Orthorhombic Ba2Mg2Se3S from first principles

This crystal was modelled from BaMgS2 (Pmmn) by replacing 75% of the S by Se in an ordered pattern.

HSE06: hybrid DFT (our DFT code), gave the structure
r2SCAN: meta-GGA DFT (our DFT code), relaxed for itself
PET-MAD-S 1.6: machine-learned potential, relaxed for itself
DD-r2SCANH: dielectric-dependent hybrid DFT (VASP), at the HSE06 geometry

Computing times, on virtual CPUs of a shared AMD EPYC server
Method | k-points | One run
HSE06 (our DFT code) | 6×5×3 | 1.8 min on 2 CPUs
r2SCAN (our DFT code) | 6×5×3 | 69 s on 1 CPU
DD-r2SCANH (VASP) | 3×3×2 | not given
PET-MAD-S 1.6 | n/a | under 1 s on 1 CPU
One run is the wall time to compute the 8-atom cell from scratch, at fixed geometry with those k-points, plus any analysis of its bands, orbitals and charges, which differs between methods. One run of DD-r2SCANH (VASP) leaves out the run for its permittivity.

The formation energy's elemental references include the S8 molecule. DD-r2SCANH is a dielectric-dependent global hybrid on r2SCAN, whose share of exact exchange is 1/ε∞. By the cell's electronic permittivity in r2SCAN, 1/ε∞ is 20.1%.

Orthorhombic, Pmm2 (No. 25), with a = 4.338 Å, b = 5.212 Å, c = 9.851 Å
Mg 1a (0, 0, 0.581), 1d (1/2, 1/2, 0.412)
Se 1a (0, 0, 0.848), 1d (1/2, 1/2, 0.152), 1b (0, 1/2, 0.562)
S 1c (1/2, 0, 0.438)
Ba 1a (0, 0, 0.179), 1d (1/2, 1/2, 0.827)

Mg has 2 S at 2.59 to 2.62 and 3 Se at 2.57 to 2.63 Å.

Band gap (eV): HSE06 gives 2.89, r2SCAN gives 2.46, DD-r2SCANH gives 3.57
Formation energy (eV/atom): HSE06 gives −1.861, r2SCAN gives −1.950, PET-MAD-S 1.6 gives −1.976
Volume per atom (Å³): HSE06 gives 27.84, r2SCAN gives 27.96, PET-MAD-S 1.6 gives 27.93
Bulk modulus (GPa): PET-MAD-S 1.6 gives 46
Harmonic-mean electron mass (m_e): r2SCAN gives 0.479
Harmonic-mean hole mass (m_e): r2SCAN gives 0.65
Shear modulus (GPa): PET-MAD-S 1.6 gives 24

In HSE06 the gap is nearly direct.

At 0 K, HSE06 finds no imaginary vibration at the zone centre. Its HSE06 energy of mixing from BaMgS2 and BaMgSe2 in the Pmmn structure is −8 meV/atom.